Relaxed structures: W3S4Te2

In W3S4Te2, one Te atom in 6 (site 1 of 2) was replaced by As, Se or Bi. All runs used one cell of 27 atoms, in which the atoms and the lattice relaxed.

W3S4Te2 (Cm), relaxed in r2SCAN+rVV10:
{"group": "Cm", "cell": {"a": 13.404, "b": 3.291, "c": 10.143, "beta": 123.82}, "sites": [["S", "2a", 0.0506, 0.5, 0.8664], ["S", "2a", 0.1838, 0.5, 0.5762], ["S", "2a", 0.2177, 0, 0.1968], ["S", "2a", 0.3937, 0.5, 0.5327], ["Te", "2a", 0.3146, 0, 0.9061], ["Te", "2a", 0.4926, 0.5, 0.2583], ["W", "2a", 0.0036, 0, 0.9986], ["W", "2a", 0.1785, 0.5, 0.337], ["W", "2a", 0.3396, 0, 0.6592]]}

W3S4Te2 (Cm), relaxed in HSE06+D3(BJ):
{"group": "Cm", "cell": {"a": 12.739, "b": 3.233, "c": 9.803, "beta": 122.49}, "sites": [["S", "2a", 0.0557, 0.5, 0.8636], ["S", "2a", 0.178, 0.5, 0.578], ["S", "2a", 0.2233, 0, 0.1948], ["S", "2a", 0.3992, 0.5, 0.5317], ["Te", "2a", 0.3091, 0, 0.9088], ["Te", "2a", 0.487, 0.5, 0.2601], ["W", "2a", 0.0041, 0, 0.9982], ["W", "2a", 0.1788, 0.5, 0.3367], ["W", "2a", 0.3396, 0, 0.6595]]}

As substituting for Te (site 1 of 2) in W3S4Te2 (Cm), 1 in 6, relaxed in r2SCAN+D3(BJ):
27
Lattice="-6.5325 4.9306 0.0154 6.5325 4.9306 -0.0154 -1.1385 -4.9306 -8.4225" pbc="T T T"
W 5.342 -0.009 -8.427
W -1.191 1.652 -8.411
Te 0.81 -0.018 -7.678
Te -5.722 1.661 -7.663
Te 0.83 3.287 -7.653
S -2.529 0.008 -7.283
S 4.004 1.635 -7.299
S -2.536 3.287 -7.283
W 5.659 1.641 -5.562
W -0.874 3.287 -5.556
W -0.874 0.002 -5.547
S 0.749 -1.644 -4.866
S 0.746 1.656 -4.844
S 0.746 4.918 -4.844
S -2.291 1.649 -4.479
S 4.243 3.287 -4.478
S -2.291 4.925 -4.479
W 6.033 3.287 -2.854
W -0.518 1.678 -2.82
W -0.518 4.896 -2.82
Te -4.999 4.975 -2.179
Te 1.534 6.53 -2.194
As 1.342 3.287 -2.147
S 4.737 4.926 -1.665
S -1.859 3.287 -1.641
S -1.795 6.579 -1.649
W -0.076 3.287 -0.024

As substituting for Te (site 1 of 2) in W3S4Te2 (Cm), 1 in 6, relaxed in rVV10:
27
Lattice="-6.5923 5.0091 0.0122 6.5923 5.0091 -0.0122 -1.1534 -5.0091 -8.5511" pbc="T T T"
W 5.387 -0.009 -8.552
W -1.205 1.679 -8.54
Te 0.833 -0.017 -7.791
Te -5.76 1.687 -7.779
Te 0.852 3.339 -7.766
S -2.564 0.008 -7.396
S 4.029 1.662 -7.409
S -2.572 3.339 -7.396
W -0.89 0.003 -5.629
W 5.703 1.667 -5.641
W -0.89 3.339 -5.64
S 0.756 -1.67 -4.939
S 0.754 1.684 -4.918
S 0.754 4.995 -4.918
S -2.33 1.676 -4.548
S 4.262 3.339 -4.544
S -2.33 5.003 -4.548
W -0.528 1.706 -2.864
W 6.081 3.339 -2.894
W -0.528 4.973 -2.864
As 1.375 3.339 -2.186
Te -5.03 5.054 -2.219
Te 1.563 6.634 -2.232
S -1.886 3.339 -1.665
S 4.771 5.004 -1.686
S -1.822 6.684 -1.674
W -0.074 3.339 -0.026

As substituting for Te (site 1 of 2) in W3S4Te2 (Cm), 1 in 6, relaxed in r2SCAN+rVV10:
27
Lattice="-6.5752 4.934 0.0218 6.5752 4.934 -0.0218 -1.1378 -4.934 -8.4298" pbc="T T T"
W 5.386 -0.009 -8.441
W -1.19 1.653 -8.419
Te 0.814 -0.018 -7.684
Te -5.762 1.663 -7.663
Te 0.833 3.289 -7.66
S -2.53 0.009 -7.291
S 4.045 1.636 -7.312
S -2.537 3.289 -7.291
W -0.873 0.002 -5.552
W 5.702 1.642 -5.574
W -0.874 3.289 -5.561
S 0.75 -1.645 -4.869
S 0.747 1.658 -4.848
S 0.747 4.921 -4.848
S -2.293 1.65 -4.483
S 4.284 3.289 -4.489
S -2.293 4.928 -4.483
W 6.076 3.289 -2.862
W -0.519 1.679 -2.822
W -0.519 4.899 -2.822
Te -5.038 4.978 -2.174
Te 1.537 6.535 -2.196
As 1.344 3.289 -2.148
S 4.778 4.929 -1.672
S -1.797 6.584 -1.65
S -1.862 3.289 -1.642
W -0.077 3.289 -0.024

Se substituting for Te (site 1 of 2) in W3S4Te2 (Cm), 1 in 6, relaxed in r2SCAN+D3(BJ):
27
Lattice="-6.6368 4.9115 0.0315 6.6368 4.9115 -0.0315 -1.1358 -4.9115 -8.3857" pbc="T T T"
W 5.45 0.002 -8.41
W -1.187 1.635 -8.378
Te 0.832 -0.009 -7.639
Te -5.805 1.647 -7.607
Te 0.835 3.274 -7.623
S 4.089 1.638 -7.274
S -2.549 3.274 -7.25
S -2.548 -0.001 -7.243
W 5.775 1.635 -5.559
W -0.862 0.002 -5.528
W -0.872 3.274 -5.528
S 0.768 -1.637 -4.849
S 0.76 1.649 -4.833
S 0.76 4.9 -4.833
S -2.298 1.634 -4.452
S 4.344 3.274 -4.477
S -2.298 4.915 -4.452
W 6.145 3.274 -2.858
W -0.514 1.656 -2.814
W -0.514 4.892 -2.814
Te -5.089 4.94 -2.155
Te 1.548 6.52 -2.187
Se 1.307 3.274 -2.139
S 4.82 4.907 -1.674
S -1.86 3.274 -1.629
S -1.817 6.553 -1.642
W -0.064 3.274 -0.009

Se substituting for Te (site 1 of 2) in W3S4Te2 (Cm), 1 in 6, relaxed in rVV10:
27
Lattice="-6.6752 4.9901 0.0241 6.6752 4.9901 -0.0241 -1.1523 -4.9901 -8.5146" pbc="T T T"
W 5.472 0.002 -8.532
W -1.203 1.661 -8.508
Te 0.853 -0.009 -7.754
Te -5.822 1.673 -7.73
Te 0.856 3.327 -7.737
S -2.584 -0.001 -7.355
S 4.091 1.665 -7.379
S -2.586 3.327 -7.363
W -0.877 0.002 -5.611
W 5.798 1.662 -5.635
W -0.888 3.327 -5.612
S 0.776 -1.663 -4.923
S 0.769 1.676 -4.907
S 0.769 4.978 -4.907
S -2.337 1.66 -4.522
S 4.342 3.327 -4.538
S -2.337 4.993 -4.522
W -0.526 1.683 -2.857
W 6.171 3.327 -2.894
W -0.526 4.971 -2.857
Se 1.334 3.327 -2.176
Te -5.099 5.019 -2.201
Te 1.576 6.624 -2.225
S -1.886 3.327 -1.653
S 4.83 4.985 -1.691
S -1.845 6.658 -1.667
W -0.064 3.327 -0.009

Se substituting for Te (site 1 of 2) in W3S4Te2 (Cm), 1 in 6, relaxed in r2SCAN+rVV10:
27
Lattice="-6.6833 4.9151 0.0389 6.6833 4.9151 -0.0389 -1.1344 -4.9151 -8.3922" pbc="T T T"
W 5.499 0.002 -8.424
W -1.185 1.636 -8.386
Te 0.836 -0.01 -7.645
Te -5.848 1.648 -7.606
Te 0.839 3.277 -7.629
S 4.134 1.639 -7.289
S -2.55 3.277 -7.257
S -2.549 -0.001 -7.25
W 5.822 1.636 -5.571
W -0.861 0.002 -5.532
W -0.871 3.277 -5.533
S 0.769 -1.638 -4.853
S 0.762 1.651 -4.836
S 0.762 4.903 -4.836
S -2.3 1.635 -4.455
S 4.39 3.277 -4.487
S -2.3 4.918 -4.455
W 6.192 3.277 -2.867
W -0.514 1.657 -2.815
W -0.514 4.896 -2.815
Te 1.551 6.525 -2.189
Se 1.308 3.277 -2.141
Te -5.133 4.943 -2.15
S 4.865 4.91 -1.682
S -1.862 3.277 -1.63
S -1.819 6.558 -1.643
W -0.064 3.277 -0.01

Se substituting for Te (site 1 of 2) in W3S4Te2 (Cm), 1 in 6, relaxed in HSE06+D3(BJ):
27
Lattice="-6.3466 4.8299 -0.0019 6.3466 4.8299 0.0019 -1.1277 -4.8299 -8.244" pbc="T T T"
W 5.162 0.002 -8.233
W -1.185 1.608 -8.235
Te 0.832 -0.009 -7.519
Te -5.515 1.618 -7.52
Te 0.834 3.22 -7.504
S -2.545 -0.002 -7.11
S 3.802 1.612 -7.108
S -2.546 3.22 -7.115
W -0.851 0 -5.437
W 5.495 1.61 -5.435
W -0.858 3.22 -5.438
S 0.785 -1.61 -4.773
S 0.779 1.62 -4.759
S 0.779 4.82 -4.759
S -2.286 1.607 -4.377
S 4.06 3.22 -4.365
S -2.286 4.833 -4.377
W -0.508 1.628 -2.765
W 5.856 3.22 -2.775
W -0.508 4.812 -2.765
Te -4.806 4.856 -2.154
Te 1.54 6.414 -2.153
Se 1.315 3.22 -2.108
S -1.854 3.22 -1.597
S 4.526 4.825 -1.608
S -1.821 6.445 -1.61
W -0.066 3.22 -0.007

Bi substituting for Te (site 1 of 2) in W3S4Te2 (Cm), 1 in 6, spin-polarized, relaxed in r2SCAN+D3(BJ):
27
Lattice="-6.6963 4.9026 0.0622 6.6963 4.9026 -0.0622 -1.1067 -4.9026 -8.4359" pbc="T T T"
W 5.531 0.018 -8.48
W -1.17 -1.634 -8.428
W -1.165 1.616 -8.418
Te 0.842 3.268 -7.652
Te 0.858 -0.012 -7.646
Te -5.839 1.646 -7.584
S 4.158 1.635 -7.358
S -2.538 -0.001 -7.295
S -2.531 3.268 -7.32
W -0.872 0.006 -5.558
W 5.824 1.629 -5.62
W -0.885 3.268 -5.563
S 0.751 -1.634 -4.864
S 0.744 1.657 -4.862
S 0.744 4.88 -4.862
S -2.323 1.633 -4.484
S 4.403 3.268 -4.541
S -2.323 4.904 -4.484
W -0.541 1.681 -2.852
W 6.19 3.268 -2.906
W -0.541 4.856 -2.852
Bi 1.79 3.268 -2.216
Te 1.539 6.498 -2.189
Te -5.158 4.942 -2.127
S 4.886 4.913 -1.719
S -1.811 6.526 -1.657
S -1.846 3.268 -1.633

Bi substituting for Te (site 1 of 2) in W3S4Te2 (Cm), 1 in 6, spin-polarized, relaxed in rVV10:
27
Lattice="-6.7281 4.9908 0.0582 6.7281 4.9908 -0.0582 -1.1182 -4.9908 -8.566" pbc="T T T"
W -1.181 -1.664 -8.56
W 5.552 0.017 -8.604
W -1.176 1.647 -8.546
Te 0.881 -0.012 -7.761
Te 0.868 3.327 -7.765
Te -5.847 1.675 -7.703
S 4.16 1.665 -7.47
S -2.568 -0.001 -7.412
S -2.561 3.327 -7.432
W 5.841 1.657 -5.699
W -0.887 0.006 -5.641
W -0.896 3.327 -5.646
S 0.758 -1.664 -4.937
S 0.753 1.684 -4.934
S 0.753 4.97 -4.934
S -2.358 1.664 -4.556
S 4.398 3.327 -4.611
S -2.358 4.991 -4.556
W -0.549 1.707 -2.895
W 6.21 3.327 -2.946
W -0.549 4.947 -2.895
Bi 1.819 3.327 -2.258
Te -5.163 5.027 -2.167
Te 1.565 6.619 -2.225
S -1.868 3.327 -1.661
S 4.895 5.001 -1.739
S -1.833 6.644 -1.681

Bi substituting for Te (site 1 of 2) in W3S4Te2 (Cm), 1 in 6, spin-polarized, relaxed in r2SCAN+rVV10:
27
Lattice="-6.7634 4.8987 0.0727 6.7634 4.8987 -0.0727 -1.1046 -4.8987 -8.4401" pbc="T T T"
W 5.601 0.02 -8.495
W -1.166 -1.633 -8.433
W -1.162 1.613 -8.422
Te 0.847 3.266 -7.656
Te 0.864 -0.012 -7.649
Te -5.899 1.645 -7.576
S 4.222 1.635 -7.373
S -2.542 -0.002 -7.3
S -2.535 3.266 -7.325
W -0.871 0.005 -5.561
W 5.893 1.627 -5.634
W -0.884 3.266 -5.568
S 0.756 -1.633 -4.866
S 0.747 1.657 -4.865
S 0.747 4.874 -4.865
S 4.468 3.266 -4.553
S -2.325 1.631 -4.485
S -2.325 4.901 -4.485
W -0.542 1.685 -2.853
W 6.259 3.266 -2.917
W -0.542 4.847 -2.853
Bi 1.802 3.266 -2.218
Te 1.544 6.49 -2.189
Te -5.22 4.94 -2.117
S 4.948 4.911 -1.731
S -1.815 6.52 -1.658
S -1.854 3.266 -1.631
